Relaxed structures: Zr5FePt2

Films of Zr5FePt2 with (100) faces were cut to different thicknesses. Each has the bulk's composition, and bare surfaces. Indices refer to the conventional cell of the ordered crystal (Pbam). The in-plane lattice was held at the bulk's, and all atoms relaxed.

Zr5FePt2 (Pbam), relaxed in PBEsol:
{"group": "Pbam", "cell": {"a": 7.155, "b": 10.308, "c": 4.153}, "sites": [["Fe", "2c", 0, 0.5, 0], ["Pt", "4h", 0.0689, 0.8344, 0.5], ["Zr", "2a", 0, 0, 0], ["Zr", "4g", 0.1441, 0.2951, 0], ["Zr", "4h", 0.1812, 0.5793, 0.5]]}

The (100) surface of Zr5FePt2 (Pbam), 3.6 Å film, relaxed in r2SCAN:
8
Lattice="10.2306 0 0 0 4.2525 0 0 0 15.5941" pbc="T T F"
Zr 2.012 0 6.63
Zr 9.078 2.126 6.764
Pt 3.465 2.126 7.491
Fe 0 0 7.797
Zr 5.115 0 7.797
Pt 6.766 2.126 8.103
Zr 1.153 2.126 8.83
Zr 8.219 0 8.964

The (100) surface of Zr5FePt2 (Pbam), 3.6 Å film, relaxed in PBEsol:
8
Lattice="10.3099 0 0 0 4.1519 0 0 0 15.5941" pbc="T T F"
Zr 2.027 0 6.634
Zr 9.177 2.076 6.755
Pt 3.467 2.076 7.532
Fe 0 0 7.797
Zr 5.155 0 7.797
Pt 6.843 2.076 8.062
Zr 1.133 2.076 8.839
Zr 8.283 0 8.96

The (100) surface of Zr5FePt2 (Pbam), 7.2 Å film, relaxed in r2SCAN:
16
Lattice="10.2306 0 0 0 4.2525 0 0 0 19.1722" pbc="T T F"
Zr 9.316 2.126 6.635
Zr 2.051 0 6.916
Pt 6.866 2.126 7.507
Zr 5.111 0 7.733
Fe 0.026 0 7.915
Pt 3.446 2.126 7.981
Zr 8.14 0 8.923
Zr 0.854 2.126 9.089
Zr 5.969 2.126 10.084
Zr 3.024 0 10.249
Pt 8.561 2.126 11.191
Fe 5.141 0 11.257
Zr 10.226 0 11.44
Pt 1.75 2.126 11.665
Zr 7.166 0 12.256
Zr 4.201 2.126 12.538

The (100) surface of Zr5FePt2 (Pbam), 7.2 Å film, relaxed in PBEsol:
16
Lattice="10.3099 0 0 0 4.1519 0 0 0 19.1722" pbc="T T F"
Zr 9.419 2.076 6.669
Zr 2.069 0 6.948
Pt 6.947 2.076 7.484
Zr 5.14 0 7.759
Fe 0.022 0 7.953
Pt 3.454 2.076 8.044
Zr 8.184 0 8.923
Zr 0.849 2.076 9.122
Zr 6.003 2.076 10.05
Zr 3.029 0 10.25
Pt 8.609 2.076 11.128
Fe 5.177 0 11.219
Zr 10.295 0 11.414
Pt 1.792 2.076 11.689
Zr 7.224 0 12.224
Zr 4.264 2.076 12.503

The (100) surface of Zr5FePt2 (Pbam), 10.7 Å film, relaxed in r2SCAN:
24
Lattice="10.2306 0 0 0 4.2525 0 0 0 22.7504" pbc="T T F"
Zr 9.438 2.126 6.592
Zr 2.181 0 6.929
Pt 6.975 2.126 7.5
Zr 5.25 0 7.614
Fe 0.154 0 7.869
Pt 3.595 2.126 8.041
Zr 8.233 0 8.833
Zr 0.977 2.126 9.081
Zr 5.943 2.126 10.058
Zr 3.131 0 10.258
Pt 8.526 2.126 10.969
Zr 0 0 11.375
Fe 5.115 0 11.375
Pt 1.704 2.126 11.781
Zr 7.099 0 12.492
Zr 4.288 2.126 12.693
Zr 9.254 2.126 13.67
Zr 1.997 0 13.918
Pt 6.636 2.126 14.709
Fe 10.077 0 14.882
Zr 4.981 0 15.136
Pt 3.256 2.126 15.251
Zr 8.049 0 15.822
Zr 0.792 2.126 16.159

The (100) surface of Zr5FePt2 (Pbam), 10.7 Å film, relaxed in PBEsol:
24
Lattice="10.3099 0 0 0 4.1519 0 0 0 22.7504" pbc="T T F"
Zr 9.491 2.076 6.64
Zr 2.167 0 6.962
Pt 7.011 2.076 7.494
Zr 5.236 0 7.713
Fe 0.104 0 7.913
Pt 3.551 2.076 8.106
Zr 8.233 0 8.867
Zr 0.931 2.076 9.103
Zr 5.968 2.076 10.073
Zr 3.108 0 10.277
Pt 8.566 2.076 10.97
Zr 0 0 11.375
Fe 5.155 0 11.375
Pt 1.744 2.076 11.78
Zr 7.202 0 12.473
Zr 4.342 2.076 12.677
Zr 9.379 2.076 13.648
Zr 2.076 0 13.884
Pt 6.759 2.076 14.644
Fe 10.205 0 14.837
Zr 5.074 0 15.038
Pt 3.299 2.076 15.256
Zr 8.143 0 15.789
Zr 0.819 2.076 16.111
